Relaxed structures: SrCaHf2O6

In SrCaHf2O6, every Ca atom was replaced by Zn, Ba or Pb. Each began in the structure of SrCaHf2O6, and the atoms and the lattice relaxed within its symmetry.

SrCaHf2O6 (P4/mmm), unstable to distortion according to a learned potential, relaxed in LDA (ABINIT):
{"group": "P4/mmm", "cell": {"a": 4.031, "c": 8.062}, "sites": [["Ca", "1a", 0, 0, 0], ["Hf", "2h", 0.5, 0.5, 0.248], ["O", "1c", 0.5, 0.5, 0], ["O", "1d", 0.5, 0.5, 0.5], ["O", "4i", 0, 0.5, 0.2463], ["Sr", "1b", 0, 0, 0.5]]}

SrZnHf2O6 (P4/mmm), unstable to distortion according to a learned potential, relaxed in PBEsol (VASP):
{"group": "P4/mmm", "cell": {"a": 4.066, "c": 8.123}, "sites": [["Hf", "2h", 0.5, 0.5, 0.246], ["O", "1c", 0.5, 0.5, 0], ["O", "1d", 0.5, 0.5, 0.5], ["O", "4i", 0, 0.5, 0.2498], ["Sr", "1b", 0, 0, 0.5], ["Zn", "1a", 0, 0, 0]]}

SrBaHf2O6 (P4/mmm), unstable to distortion according to a learned potential, relaxed in LDA (ABINIT):
{"group": "P4/mmm", "cell": {"a": 4.077, "c": 8.152}, "sites": [["Ba", "1a", 0, 0, 0], ["Hf", "2h", 0.5, 0.5, 0.2533], ["O", "1c", 0.5, 0.5, 0], ["O", "1d", 0.5, 0.5, 0.5], ["O", "4i", 0, 0.5, 0.2567], ["Sr", "1b", 0, 0, 0.5]]}

SrPbHf2O6 (P4/mmm), unstable to distortion according to a learned potential, relaxed in LDA (ABINIT):
{"group": "P4/mmm", "cell": {"a": 4.054, "c": 8.113}, "sites": [["Hf", "2h", 0.5, 0.5, 0.2511], ["O", "1c", 0.5, 0.5, 0], ["O", "1d", 0.5, 0.5, 0.5], ["O", "4i", 0, 0.5, 0.2564], ["Pb", "1a", 0, 0, 0], ["Sr", "1b", 0, 0, 0.5]]}

SrPbHf2O6 (P4/mmm), held on the lattice of SrCaHf2O6, relaxed in LDA (ABINIT):
{"group": "P4/mmm", "cell": {"a": 4.031, "c": 8.062}, "sites": [["Hf", "2h", 0.5, 0.5, 0.2511], ["O", "1c", 0.5, 0.5, 0], ["O", "1d", 0.5, 0.5, 0.5], ["O", "4i", 0, 0.5, 0.2566], ["Pb", "1a", 0, 0, 0], ["Sr", "1b", 0, 0, 0.5]]}

SrPbHf2O6 (P4/mmm), held on the lattice of SrCaHf2O6, relaxed in PBEsol (VASP):
{"group": "P4/mmm", "cell": {"a": 4.079, "c": 8.157}, "sites": [["Hf", "2h", 0.5, 0.5, 0.2508], ["O", "1c", 0.5, 0.5, 0], ["O", "1d", 0.5, 0.5, 0.5], ["O", "4i", 0, 0.5, 0.2558], ["Pb", "1a", 0, 0, 0], ["Sr", "1b", 0, 0, 0.5]]}
